Relaxed structures: W

In pure W, a fraction x of the W atoms was replaced by Ta. Every composition used one cell of 4 atoms, and the atoms and the lattice relaxed.

TaW3 (Fm-3m), relaxed in PBEsol (GPAW):
{"group": "Fm-3m", "cell": {"a": 6.36}, "sites": [["Ta", "4a", 0, 0, 0], ["W", "4b", 0, 0, 0.5], ["W", "8c", 0.25, 0.25, 0.25]]}

TaW (Pm-3m), relaxed in PBEsol (GPAW):
{"group": "Pm-3m", "cell": {"a": 3.209}, "sites": [["Ta", "1a", 0, 0, 0], ["W", "1b", 0.5, 0.5, 0.5]]}

TaW (Pm-3m), relaxed in rev-vdW-DF2 (VASP):
{"group": "Pm-3m", "cell": {"a": 3.223}, "sites": [["Ta", "1a", 0, 0, 0], ["W", "1b", 0.5, 0.5, 0.5]]}

Ta3W (Fm-3m), relaxed in PBEsol (GPAW):
{"group": "Fm-3m", "cell": {"a": 6.49}, "sites": [["Ta", "4b", 0, 0, 0.5], ["Ta", "8c", 0.25, 0.25, 0.25], ["W", "4a", 0, 0, 0]]}

Ta (Im-3m), relaxed in rev-vdW-DF2 (VASP):
{"group": "Im-3m", "cell": {"a": 3.299}, "sites": [["Ta", "2a", 0, 0, 0]]}
